Relaxed structures: SnO

Superlattices of SnO and ZnO were built with (001) interfaces. Each has n planes of Sn and then n of Zn, and n was varied. Each stands free: its atoms and lattice relaxed, so the two kinds of layer share one in-plane lattice. The two pure crystals are given unstrained, in the same structure.

ZnSnO2 (P4mm), 1 + 1 superlattice, unstable to distortion according to a learned potential, relaxed in PBE+D3(BJ) (VASP):
{"group": "P4mm", "cell": {"a": 3.888, "c": 4.436}, "sites": [["O", "2c", 0, 0.5, 0.0313], ["Sn", "1b", 0.5, 0.5, 0.7813], ["Zn", "1a", 0, 0, 0.1562]]}

ZnSnO2 (P4/nmm), 2 + 2 superlattice, unstable to distortion according to a learned potential, relaxed in PBE+D3(BJ) (VASP):
{"group": "P4/nmm", "origin": 2, "cell": {"a": 3.885, "c": 7.86}, "sites": [["O", "4f", 0.25, 0.75, 0.1993], ["Sn", "2c", 0.25, 0.25, 0.3445], ["Zn", "2c", 0.25, 0.25, 0.8714]]}

ZnSnO2 (P4mm), 3 + 3 superlattice, unstable to distortion according to a learned potential, relaxed in PBE+D3(BJ) (VASP):
{"group": "P4mm", "cell": {"a": 3.917, "c": 12.287}, "sites": [["O", "2c", 0, 0.5, 0.0421], ["O", "2c", 0, 0.5, 0.3073], ["O", "2c", 0, 0.5, 0.661], ["Sn", "1a", 0, 0, 0.7553], ["Sn", "1b", 0.5, 0.5, 0.5692], ["Sn", "1b", 0.5, 0.5, 0.9523], ["Zn", "1a", 0, 0, 0.0856], ["Zn", "1a", 0, 0, 0.3407], ["Zn", "1b", 0.5, 0.5, 0.2762]]}

ZnSnO2 (P4/nmm), 4 + 4 superlattice, unstable to distortion according to a learned potential, relaxed in PBE+D3(BJ) (VASP):
{"group": "P4/nmm", "origin": 2, "cell": {"a": 3.895, "c": 15.801}, "sites": [["O", "2a", 0.25, 0.75, 0], ["O", "2b", 0.25, 0.75, 0.5], ["O", "4f", 0.25, 0.75, 0.2026], ["Sn", "2c", 0.25, 0.25, 0.274], ["Sn", "2c", 0.25, 0.25, 0.5723], ["Zn", "2c", 0.25, 0.25, 0.0319], ["Zn", "2c", 0.25, 0.25, 0.8317]]}
